C16H4F6P2O2 (P-1)

This crystal was built from C16H4F6N2S2 (P-1) by replacing N by P, then replacing S by O.

We optimised the atoms and lattice with plane-wave r2SCAN+D3(BJ) in our DFT code, keeping the symmetry. For comparison we relaxed it with the hybrid HSE06+D3(BJ) (our DFT code).

Computing times, on virtual CPUs of a shared AMD EPYC server
Method | k-points | One run
r2SCAN+D3(BJ) (our DFT code) | 5×3×1 | 75 s on 1 CPU
r2SCAN+D3(BJ) (VASP) | 5×3×1 | not given
mTASK (VASP) | 5×3×1 | not given
DD-RSH-CAM (VASP) | 3×2×1 | not given
HSE06+D3(BJ) (our DFT code) | 4×3×1 | 91 s on 1 CPU
One run is the wall time to compute the 30-atom cell from scratch, at fixed geometry with those k-points, plus any analysis of its bands, orbitals and charges, which differs between methods. One run of DD-RSH-CAM (VASP) leaves out the run for its permittivity. Semilocal runs correct the energies, forces and stresses of HSE06+D3(BJ) (our DFT code) for a coarse k-mesh, and a single run's time leaves them out.

The formation energy's elemental references include diamond-cubic C and orthorhombic P. HSE06+D3(BJ) (our DFT code): In tests on layered crystals, this functional made a layer's own lattice about 1% too small, and put the layers about 3% too close. The HSE06+D3(BJ) k-mesh is coarse, which can put its gap about 0.05 eV off.

Property | Method and value
Band gap (eV) | r2SCAN+D3(BJ) gives 1.55, HSE06+D3(BJ) gives 2.15
Formation energy (eV/atom) | r2SCAN+D3(BJ) gives −0.426, HSE06+D3(BJ) gives −0.371
Volume per atom (Å³) | r2SCAN+D3(BJ) gives 11.79, HSE06+D3(BJ) gives 12.13
Bulk modulus (GPa) | r2SCAN+D3(BJ) gives 13, HSE06+D3(BJ) gives 11

In r2SCAN+D3(BJ) the gap is indirect; the valence edge is mainly C p; the conduction edge is mainly C p. The hybrid DD-RSH-CAM in the program VASP disagrees on the band gap, giving 3.03 eV. The machine-learned potential SevenNet-0+D3(BJ) has no result, as it relaxes the crystal to another structure.

At 0 K, rVV10 in our DFT code finds no imaginary vibration at the zone centre.

The crystal is triclinic, P-1 (No. 2), with a = 3.733 Å, b = 6.095 Å, c = 15.754 Å, α = 86.5°, β = 83.9°, γ = 83.5°. Its sites are H 2i (0.167, 0.555, 0.7753), 2i (0.586, 0.178, 0.6046); C 2i (0.086, 0.901, 0.0139), 2i (0.019, 0.088, 0.1330), 2i (0.075, 0.105, 0.2217), 2i (0.040, 0.694, 0.7394), 2i (0.006, 0.331, 0.3446), 2i (0.170, 0.158, 0.3935), 2i (0.712, 0.042, 0.6419), 2i (0.240, 0.935, 0.2733); P 2i (0.817, 0.293, 0.0661); F 2i (0.107, 0.478, 0.6188), 2i (0.214, 0.189, 0.4748), 2i (0.361, 0.739, 0.2410); O 2i (0.146, 0.891, 0.0971).